Computed properties of Mn2Au5Si (Pbam)

This crystal was modelled from Fe2Rh5Si (Pbam) by replacing Rh by Au, then replacing Fe by Mn.

How was it computed?
The geometry is from r2SCAN (our DFT code, 500 eV cutoff) under symmetry constraints. Single-point runs followed with the hybrid HSE06 (our DFT code). Values from PBEsol (Quantum ESPRESSO) follow a separate relaxation.

Computing times, on virtual CPUs of a shared AMD EPYC server
Method | k-points | One run
r2SCAN (our DFT code) | 6×3×8 | 2.4 min on 2 CPUs
r2SCAN (VASP) | 6×3×8 | not given
PBEsol (Quantum ESPRESSO) | 6×3×8 | not given
MS0 (VASP) | 6×3×8 | not given
r2SCAN (our DFT code, second run) | 6×3×8 | 83 s on 2 CPUs
HISS (our DFT code) | 6×3×8 | 2.4 min on 16 CPUs
HSE06 (our DFT code) | 6×3×8 | 1.7 min on 16 CPUs
PBEsol+DMFT (w2dynamics) | 8×6×4 | not given
One run is the wall time to compute the 16-atom cell from scratch, at fixed geometry with those k-points, plus any analysis of its bands, orbitals and charges, which differs between methods. DMFT's k-points and times are for primitive cells, which can have fewer atoms, and one run covers its bands and all the iterations of its loop.

r2SCAN tends to overstate a metal's moments. The formation energy's elemental references include antiferromagnetic fcc Mn. HSE06 tends to make a metal's bands too wide and its moments too large, so a GGA is often nearer to measurement. The density of states is a broadened average over interpolated bands, and can be 20% or more from the value at the Fermi level itself. Bulk Mn2Au5Si was computed with parallel spins. At its relaxed geometry under PBEsol, one antiparallel start ends within 15 meV per magnetic atom, so the true order is left open.

Where are the atoms?
data_Mn2Au5Si
_symmetry_space_group_name_H-M 'Pbam'
_symmetry_Int_Tables_number 55
_cell_length_a 5.599
_cell_length_b 11.001
_cell_length_c 4.35
_cell_angle_alpha 90
_cell_angle_beta 90
_cell_angle_gamma 90
loop_
_atom_site_label
_atom_site_fract_x
_atom_site_fract_y
_atom_site_fract_z
Si1 0 0.5 0.5
Mn1 0.1754 0.1459 0
Au1 0 0 0.5
Au2 0.189 0.4029 0
Au3 0.4452 0.2313 0.5

What is known of its stability?
At 0 K, the machine-learned potential PET-OMat-S finds a vibration that is very soft or unstable.

What does the calculation predict?
Property | r2SCAN | HSE06 | PBEsol
Formation energy (eV/atom) | −0.106 | n/a | 0.032
Spin moment per atom (μB) | 1.13 | 1.16 | 1.04
Volume per atom (Å³) | 16.74 | n/a | 16.03
Density of states within 0.4 eV of E_F (states/eV per atom) | 0.37 | 0.28 | 0.52

It has no band gap in r2SCAN. It has none in HISS or HSE06 either. Dynamical mean-field theory (PBEsol+DMFT in w2dynamics; U = 6 eV and J = 0.76 eV on Mn d) describes the paramagnet at 600 K. Such results depend on U and J. The paramagnet is a metal whose carriers scatter strongly off the large moments of Mn, so no mass enhancement is given. It has unscreened d moments of up to 3.9 μB.